Tetragonal Y4Sn2N from first principles

This crystal was modelled from Y4Ge2N (I4/mmm) by replacing Ge by Sn.

Method
Structure relaxed by r2SCAN in our DFT code. Relaxed separately: PBEsol (our DFT code).

Computing times, on virtual CPUs of a shared Intel Xeon server
Method | k-points | One run
r2SCAN (our DFT code) | 8×8×8 | 1.9 min on 1 CPU
PBEsol (our DFT code) | 8×8×8 | 73 s on 1 CPU
r2SCAN+SOC (our DFT code) | 8×8×8 | 2.4 min on 2 CPUs
r2SCAN-L (VASP) | 8×8×8 | not given
HSE06 (our DFT code) | 7×7×7 | 64 s on 8 CPUs
HISS (our DFT code) | 7×7×7 | 72 s on 8 CPUs
One run is the wall time to compute the 7-atom cell from scratch, at fixed geometry with those k-points, plus any analysis of its bands, orbitals and charges, which differs between methods.

The resistivity is only the part that phonons cause in a perfect, ordered crystal, by the Boltzmann equation with harmonic phonons and no thermal expansion. In tests, half of 74 compounds measured 1.1 to 2 times r2SCAN's value, or 1.2 to 2.1 times PBEsol's, in part from their defects. A quarter measured more, carbides often several times as much, and a few about a third less than was computed. With a mean free path under about 3 nm a real metal's resistivity begins to saturate. That is left out, and may be why PBEsol puts titanium's and vanadium's about 25% high. Vanadium's is 60% high in r2SCAN, which makes its coupling too strong. The mean over directions is the inverse of the mean conductivity, and is near a polycrystal's value.

Structure
The crystal is tetragonal (I4/mmm). Its primitive cell in extended XYZ format, in Å:
7
Lattice="0 -4.6889 0 -4.6889 0 0 2.3444 -2.3444 -8.0009" pbc="T T T"
N 0 0 0
Sn -2.344 -2.344 -2.271
Sn 0 -4.689 -5.73
Y 0 -2.344 0
Y -2.344 0 0
Y -2.344 -2.344 -5.425
Y 0 -4.689 -2.576

Properties
Property | r2SCAN | PBEsol
Formation energy (eV/atom) | −1.167 | −1.092
Volume per atom (Å³) | 25.13 | 24.33
Resistivity from phonons at 300 K (mean over directions), in μΩ cm | 143 | 109
Bulk modulus (GPa) | n/a | 79

It has no band gap in r2SCAN, and the states at the Fermi level are mainly Y d. It has none in HSE06 or HISS either.

Stability
At 0 K, r2SCAN finds no imaginary vibration in a supercell of 189 atoms.